Tetragonal CaMnBi2 from first principles

The starting structure is that of BaMnBi2 (I4/mmm), with Ba replaced by Ca.

VASP relaxed the cell in PBEsol, with PBE PAW potentials (Ca_sv, Mn_pv, Bi_d), a 500 eV cutoff, Gaussian smearing of 0.1 eV. A copy was also relaxed with the machine-learned potential PET-OMat-S.

Computing times, on virtual CPUs of a shared server
Method | k-points | One run
PBEsol (VASP) | 8×8×8 | 2.5 min on 8 CPUs
PET-OMat-S | n/a | under 1 s on 1 CPU
One run is the wall time to compute the 8-atom cell from scratch, at fixed geometry with those k-points, plus any analysis of its bands, orbitals and charges, which differs between methods.

To within 0.02 Å, the relaxed crystal has the higher symmetry I4/mmm. In a test of crystals so near a higher symmetry, about one in twenty had stopped over 1 meV per atom short of its minimum. The density of states is a broadened average over interpolated bands, and can be 20% or more from the value at the Fermi level itself. The orbitals' densities at the program's own Fermi level add up to more than the PBEsol density of states. Two such values in three are over 10% too low, and some by half. The formation energy's elemental references include antiferromagnetic fcc Mn. Bulk CaMnBi2 was computed with one antiparallel order, which can lower its symmetry. At its relaxed geometry under PBEsol, the parallel order ends about 250 meV per magnetic atom higher, and no other order was tried.

data_CaMnBi2
_symmetry_space_group_name_H-M 'I-4m2'
_symmetry_Int_Tables_number 119
_cell_length_a 4.447
_cell_length_b 4.447
_cell_length_c 21.094
_cell_angle_alpha 90
_cell_angle_beta 90
_cell_angle_gamma 90
loop_
_atom_site_label
_atom_site_fract_x
_atom_site_fract_y
_atom_site_fract_z
Ca1 0 0 0.1214
Mn1 0.5 0 0.25
Mn2 0 0.5 0.25
Bi1 0.5 0 0
Bi2 0 0 0.3288

Property | PBEsol | PET-OMat-S
Formation energy (eV/atom) | −0.283 | −0.223
Volume per atom (Å³) | 26.07 | 27.87
Bulk modulus (GPa) | n/a | 40
Density of states at E_F (states/eV per atom) | 0.27 | n/a

It has no band gap in PBEsol, and the states at the Fermi level are mainly Mn d and Bi p. With 11×11×11 k-points in place of 8×8×8, PBEsol gives a density of states at E_F of 0.31 states/eV per atom.

A sample of this composition has been made, with a cell that fits P4/nmm (quoted by Ryu et al., 2018).

At 0 K, PET-OMat-S finds a vibration that is very soft or unstable.